Relaxed structures: TiNb

The Ti and Nb atoms of TiNb were arranged in different patterns on the sites that they share. All patterns used one cell of 8 atoms, and the atoms and the lattice relaxed.

TiNb (R-3m), relaxed in PBEsol (GPAW):
{"group": "R-3m", "cell": {"a": 9.144, "c": 5.589}, "sites": [["Nb", "3a", 0, 0, 0], ["Nb", "9d", 0, 0.5, 0.5], ["Ti", "3b", 0, 0, 0.5], ["Ti", "9e", 0, 0.5, 0]]}

TiNb (I41/amd), relaxed in PBEsol (GPAW):
{"group": "I4_1/amd", "origin": 2, "cell": {"a": 6.455, "c": 6.488}, "sites": [["Nb", "8d", 0, 0, 0.5], ["Ti", "8c", 0, 0, 0]]}
